As2Si3O9 (P63/m)

As2Si3O9 was built from Bi2Si3O9 (P63/m) by replacing Bi by As.

Method
We optimised the atoms and lattice with plane-wave PBE+D3(BJ) in VASP, keeping the symmetry. We then ran the hybrid HSE06@PBE (GPAW) and r2SCAN+rVV10 (VASP) on the result. For comparison we relaxed it with the machine-learned potential MACE-MPA-0+D3(BJ).

Computing times, on virtual CPUs of a shared server
Method | k-points | One run
PBE+D3(BJ) (VASP) | 4×4×3 | not given
r2SCAN+rVV10 (VASP) | 4×4×3 | not given
HSE06@PBE (GPAW) | 2×2×2 | 3.2 min on 6 CPUs
MACE-MPA-0+D3(BJ) | n/a | 1 s on 1 CPU
One run is the wall time to compute the 28-atom cell from scratch, at fixed geometry with those k-points, plus any analysis of its bands, orbitals and charges, which differs between methods.

The HSE06@PBE k-mesh misses a band edge, which was reached by a step of 0.08 eV along the PBE+D3(BJ) bands. In PBE+D3(BJ), the conduction edge lies off the points of symmetry and was only roughly located, which at times puts the electron mass 10% or more off.

Structure
Hexagonal, P63/m (No. 176), with a = 6.832 Å, c = 9.345 Å
O 6h (0.1803, 0.2525, 1/4), 12i (0.4287, 0.1102, 0.105)
Si 6h (0.2833, 0.0812, 1/4)
As 4f (2/3, 1/3, 0.007)

Si has 4 O at 1.63 to 1.64 Å; As has 3 O at 1.82 Å.

Stability
At 0 K, MACE-MPA-0+D3(BJ) finds no imaginary vibration at the zone centre.

Properties
Band gap (eV): PBE+D3(BJ) gives 4.84, HSE06@PBE gives 6.35, r2SCAN+rVV10 gives 5.32
Formation energy (eV/atom): PBE+D3(BJ) gives −2.225, MACE-MPA-0+D3(BJ) gives −2.391
Volume per atom (Å³): PBE+D3(BJ) gives 13.49, MACE-MPA-0+D3(BJ) gives 13.82
Bulk modulus (GPa): MACE-MPA-0+D3(BJ) gives 36
Harmonic-mean electron mass (m_e): PBE+D3(BJ) gives 1.610
Harmonic-mean hole mass (m_e): PBE+D3(BJ) gives 3.11

In PBE+D3(BJ) the gap is indirect; the valence edge is mainly O p; the conduction edge is mainly As p and O s.